Computed properties of HgTl2SnBr4 (C2/m)

The starting structure is a calculated one from the Alexandria database (agm004770814).

Our DFT code relaxed the cell in PBEsol, with our DFT code's soft PAW datasets, plane waves to 420 eV, Gaussian smearing of 0.1 eV. That geometry also served for the hybrid HSE06 (our DFT code). A copy was also relaxed with the machine-learned potential PET-MAD-S 1.6.

Computing times, on virtual CPUs of a shared Intel Xeon server
Method | k-points | One run
PBEsol (our DFT code) | 9×9×5 | 2.3 min on 2 CPUs
r2SCAN (VASP) | 9×9×5 | not given
SCAN+rVV10 (VASP) | 9×9×5 | not given
HSE06 (our DFT code) | 5×5×3 | 2.9 min on 2 CPUs
DD-PBE0 (our DFT code) | 5×5×3 | 3 min on 2 CPUs
PET-MAD-S 1.6 | n/a | under 1 s on 1 CPU
One run is the wall time to compute the 8-atom cell from scratch, at fixed geometry with those k-points, plus any analysis of its bands, orbitals and charges, which differs between methods. One run of DD-PBE0 (our DFT code) leaves out the run for its permittivity.

Spin-orbit coupling is left out of the properties listed below, though the crystal holds Hg and Tl. The formation energy's elemental references include the Br2 molecule.

Band gap (eV): PBEsol gives 1.41, HSE06 gives 1.94
Formation energy (eV/atom): PBEsol gives −0.764, PET-MAD-S 1.6 gives −0.881
Volume per atom (Å³): PBEsol gives 31.73, PET-MAD-S 1.6 gives 33.84
Bulk modulus (GPa): PET-MAD-S 1.6 gives 16
Harmonic-mean electron mass (m_e): PBEsol gives 0.286

In PBEsol the gap is nearly direct; the valence edge is mainly Br p, Hg s and Tl s.

At 0 K, PET-MAD-S 1.6 finds a vibration that is very soft or unstable.

The crystal is monoclinic (C2/m). Its primitive cell in JSON:
{"lattice_angstrom": [[6.6586, -2.2104, -0.0611], [6.6586, 2.2104, -0.0611], [-3.3612, 0.0, 8.6551]], "species": ["Br", "Br", "Br", "Br", "Sn", "Hg", "Tl", "Tl"], "fractional": [[0.1264, 0.1264, 0.4336], [0.8736, 0.8736, 0.5664], [0.3512, 0.3512, 0.1755], [0.6488, 0.6488, 0.8245], [0.5, 0.5, 0.5], [0.0, 0.0, 0.0], [0.3106, 0.3106, 0.8002], [0.6894, 0.6894, 0.1998]]}